Relaxed structures: Bi2Se2Te

In Bi2Se2Te, one Bi atom in 14 was replaced by Zn, Ag or Cd. All runs used one cell of 35 atoms, in which the atoms and the lattice relaxed.

Zn substituting for Bi in Bi2Se2Te (R-3m), 1 in 14, relaxed in r2SCAN+D3(BJ):
{"group": "R3", "cell": {"a": 11.141, "c": 29.764}, "sites": [["Bi", "3a", 0, 0, 0.6904], ["Bi", "9b", 0.0368, 0.2381, 0.3549], ["Bi", "9b", 0.0474, 0.2408, 0.5495], ["Bi", "9b", 0.1392, 0.7113, 0.6927], ["Bi", "9b", 0.1449, 0.7232, 0.8828], ["Se", "3a", 0, 0, 0.0764], ["Se", "3a", 0, 0, 0.4992], ["Se", "9b", 0.0485, 0.2383, 0.7417], ["Se", "9b", 0.0502, 0.2385, 0.1653], ["Se", "9b", 0.1436, 0.7143, 0.0744], ["Se", "9b", 0.1477, 0.7136, 0.499], ["Te", "3a", 0, 0, 0.2863], ["Te", "9b", 0.0455, 0.2308, 0.953], ["Te", "9b", 0.1416, 0.7133, 0.2865], ["Zn", "3a", 0, 0, 0.848]]}

Zn substituting for Bi in Bi2Se2Te (R-3m), 1 in 14, relaxed in rVV10:
{"group": "R3", "cell": {"a": 11.379, "c": 29.682}, "sites": [["Bi", "3a", 0, 0, 0.9771], ["Bi", "9b", 0.0364, 0.2379, 0.6421], ["Bi", "9b", 0.0476, 0.2405, 0.8338], ["Bi", "9b", 0.1389, 0.7113, 0.98], ["Bi", "9b", 0.1453, 0.7233, 0.1671], ["Se", "3a", 0, 0, 0.3645], ["Se", "3a", 0, 0, 0.7821], ["Se", "9b", 0.0486, 0.2384, 0.0297], ["Se", "9b", 0.0507, 0.239, 0.4484], ["Se", "9b", 0.1433, 0.7135, 0.3628], ["Se", "9b", 0.148, 0.7135, 0.7824], ["Te", "3a", 0, 0, 0.572], ["Te", "9b", 0.0453, 0.2301, 0.2384], ["Te", "9b", 0.1416, 0.7136, 0.5723], ["Zn", "3a", 0, 0, 0.1335]]}

Zn substituting for Bi in Bi2Se2Te (R-3m), 1 in 14, relaxed in r2SCAN+rVV10:
{"group": "R3", "cell": {"a": 11.142, "c": 29.79}, "sites": [["Bi", "3a", 0, 0, 0.4524], ["Bi", "9b", 0.0446, 0.8059, 0.1168], ["Bi", "9b", 0.0564, 0.8116, 0.9267], ["Bi", "9b", 0.1322, 0.4286, 0.4546], ["Bi", "9b", 0.14, 0.4258, 0.2601], ["Se", "3a", 0, 0, 0.0663], ["Se", "3a", 0, 0, 0.6438], ["Se", "9b", 0.0469, 0.8142, 0.3106], ["Se", "9b", 0.0477, 0.8103, 0.735], ["Se", "9b", 0.1436, 0.4284, 0.0678], ["Se", "9b", 0.1449, 0.4281, 0.6443], ["Te", "3a", 0, 0, 0.8565], ["Te", "9b", 0.0467, 0.8083, 0.523], ["Te", "9b", 0.148, 0.4358, 0.8566], ["Zn", "3a", 0, 0, 0.2948]]}

Ag substituting for Bi in Bi2Se2Te (R-3m), 1 in 14, relaxed in r2SCAN+D3(BJ):
{"group": "R3", "cell": {"a": 11.147, "c": 29.373}, "sites": [["Ag", "3a", 0, 0, 0.8845], ["Bi", "3a", 0, 0, 0.6913], ["Bi", "9b", 0.0421, 0.2376, 0.3562], ["Bi", "9b", 0.0524, 0.2419, 0.546], ["Bi", "9b", 0.1395, 0.7149, 0.8797], ["Bi", "9b", 0.1415, 0.7143, 0.6908], ["Se", "3a", 0, 0, 0.0753], ["Se", "3a", 0, 0, 0.4951], ["Se", "9b", 0.0467, 0.239, 0.1623], ["Se", "9b", 0.0492, 0.2385, 0.7423], ["Se", "9b", 0.1406, 0.7104, 0.0754], ["Se", "9b", 0.1502, 0.7118, 0.4995], ["Te", "3a", 0, 0, 0.2867], ["Te", "9b", 0.0461, 0.2317, 0.9507], ["Te", "9b", 0.1431, 0.7147, 0.2862]]}

Ag substituting for Bi in Bi2Se2Te (R-3m), 1 in 14, relaxed in rVV10:
{"group": "R3", "cell": {"a": 11.392, "c": 29.293}, "sites": [["Ag", "3a", 0, 0, 0.169], ["Bi", "3a", 0, 0, 0.978], ["Bi", "9b", 0.0424, 0.2377, 0.6436], ["Bi", "9b", 0.0517, 0.2415, 0.8305], ["Bi", "9b", 0.1403, 0.7155, 0.164], ["Bi", "9b", 0.1418, 0.7143, 0.9778], ["Se", "3a", 0, 0, 0.3634], ["Se", "3a", 0, 0, 0.7783], ["Se", "9b", 0.0474, 0.2393, 0.4455], ["Se", "9b", 0.0489, 0.2381, 0.0304], ["Se", "9b", 0.1399, 0.7101, 0.3637], ["Se", "9b", 0.1511, 0.712, 0.7828], ["Te", "3a", 0, 0, 0.5723], ["Te", "9b", 0.0459, 0.2308, 0.2361], ["Te", "9b", 0.143, 0.715, 0.5718]]}

Ag substituting for Bi in Bi2Se2Te (R-3m), 1 in 14, relaxed in r2SCAN+rVV10:
{"group": "R3", "cell": {"a": 11.148, "c": 29.389}, "sites": [["Ag", "3a", 0, 0, 0.2582], ["Bi", "3a", 0, 0, 0.4516], ["Bi", "9b", 0.0475, 0.8082, 0.1187], ["Bi", "9b", 0.0483, 0.8062, 0.9299], ["Bi", "9b", 0.1379, 0.4291, 0.4533], ["Bi", "9b", 0.1438, 0.4248, 0.2635], ["Se", "3a", 0, 0, 0.0674], ["Se", "3a", 0, 0, 0.6479], ["Se", "9b", 0.0438, 0.8073, 0.734], ["Se", "9b", 0.0451, 0.8172, 0.31], ["Se", "9b", 0.1411, 0.4276, 0.6474], ["Se", "9b", 0.1441, 0.4282, 0.0671], ["Te", "3a", 0, 0, 0.8562], ["Te", "9b", 0.048, 0.8097, 0.5234], ["Te", "9b", 0.1478, 0.4351, 0.8588]]}

Cd substituting for Bi in Bi2Se2Te (R-3m), 1 in 14, relaxed in r2SCAN+D3(BJ):
{"group": "R3", "cell": {"a": 11.166, "c": 29.618}, "sites": [["Bi", "3a", 0, 0, 0.9768], ["Bi", "9b", 0.041, 0.2374, 0.6413], ["Bi", "9b", 0.0498, 0.2401, 0.8335], ["Bi", "9b", 0.1412, 0.7134, 0.9768], ["Bi", "9b", 0.1416, 0.7163, 0.1668], ["Cd", "3a", 0, 0, 0.1606], ["Se", "3a", 0, 0, 0.361], ["Se", "3a", 0, 0, 0.7829], ["Se", "9b", 0.0474, 0.2386, 0.4495], ["Se", "9b", 0.0489, 0.2386, 0.0274], ["Se", "9b", 0.1424, 0.7127, 0.3595], ["Se", "9b", 0.1441, 0.7139, 0.7849], ["Te", "3a", 0, 0, 0.5726], ["Te", "9b", 0.0465, 0.232, 0.2371], ["Te", "9b", 0.1422, 0.7134, 0.5721]]}

Cd substituting for Bi in Bi2Se2Te (R-3m), 1 in 14, relaxed in rVV10:
{"group": "R3", "cell": {"a": 11.408, "c": 29.523}, "sites": [["Bi", "3a", 0, 0, 0.4505], ["Bi", "9b", 0.0467, 0.8078, 0.117], ["Bi", "9b", 0.0498, 0.8087, 0.9298], ["Bi", "9b", 0.1364, 0.429, 0.4524], ["Bi", "9b", 0.1432, 0.4268, 0.2631], ["Cd", "3a", 0, 0, 0.2704], ["Se", "3a", 0, 0, 0.0652], ["Se", "3a", 0, 0, 0.6484], ["Se", "9b", 0.0461, 0.8092, 0.733], ["Se", "9b", 0.0472, 0.8108, 0.313], ["Se", "9b", 0.1424, 0.4278, 0.6482], ["Se", "9b", 0.1438, 0.4282, 0.0653], ["Te", "3a", 0, 0, 0.856], ["Te", "9b", 0.047, 0.8089, 0.5232], ["Te", "9b", 0.1476, 0.4347, 0.8582]]}

Cd substituting for Bi in Bi2Se2Te (R-3m), 1 in 14, relaxed in r2SCAN+rVV10:
{"group": "R3", "cell": {"a": 11.167, "c": 29.634}, "sites": [["Bi", "3a", 0, 0, 0.3088], ["Bi", "9b", 0.0467, 0.8079, 0.9757], ["Bi", "9b", 0.0494, 0.8082, 0.7856], ["Bi", "9b", 0.137, 0.4291, 0.3111], ["Bi", "9b", 0.1431, 0.4265, 0.119], ["Cd", "3a", 0, 0, 0.1246], ["Se", "3a", 0, 0, 0.5031], ["Se", "3a", 0, 0, 0.9246], ["Se", "9b", 0.0461, 0.8092, 0.5927], ["Se", "9b", 0.047, 0.811, 0.1676], ["Se", "9b", 0.1421, 0.4281, 0.5031], ["Se", "9b", 0.1436, 0.428, 0.9249], ["Te", "3a", 0, 0, 0.7131], ["Te", "9b", 0.0467, 0.809, 0.3803], ["Te", "9b", 0.1475, 0.4344, 0.7153]]}
